Crystal record: TiMo2C3 (P-6m2)

TiMo2C3 was modelled from TaMo2C3 (P-6m2; itself made from MoC by substitution) by replacing Ta by Ti.

We optimised the atoms and lattice with plane-wave PBE in GPAW, keeping the symmetry. For comparison we relaxed it with the machine-learned potential SevenNet-l3i5.

Computing times, on virtual CPUs of a shared server
Method | k-points | One run
PBE (GPAW) | 12×12×2 | 2.9 min on 4 CPUs
SevenNet-l3i5 | n/a | 1.3 s on 1 CPU
One run is the wall time to compute the 12-atom cell from scratch, at fixed geometry with those k-points, plus any analysis of its bands, orbitals and charges, which differs between methods.

The density of states is a broadened average over interpolated bands, and can be 20% or more from the value at the Fermi level itself. The formation energy's elemental references include diamond-cubic C.

data_TiMo2C3
_symmetry_space_group_name_H-M 'P-6m2'
_symmetry_Int_Tables_number 187
_cell_length_a 2.944
_cell_length_b 2.944
_cell_length_c 16.769
_cell_angle_alpha 90
_cell_angle_beta 90
_cell_angle_gamma 120
loop_
_atom_site_label
_atom_site_fract_x
_atom_site_fract_y
_atom_site_fract_z
C1 0 0 0.1669
C2 0 0 0
C3 0 0 0.3313
C4 0 0 0.5
Mo1 0.6667 0.3333 0.2523
Mo2 0.6667 0.3333 0.084
Ti1 0.6667 0.3333 0.4192

At 0 K, SevenNet-l3i5 finds no imaginary vibration in a supercell of 48 atoms.

Property | Method and value
Formation energy (eV/atom) | PBE gives −0.192, SevenNet-l3i5 gives −0.241
Volume per atom (Å³) | PBE gives 10.49, SevenNet-l3i5 gives 10.44
Bulk modulus (GPa) | SevenNet-l3i5 gives 331
Density of states within 0.4 eV of E_F (states/eV per atom) | PBE gives 0.45

It has no band gap in PBE, and the states at the Fermi level are mainly Ti d and Mo d.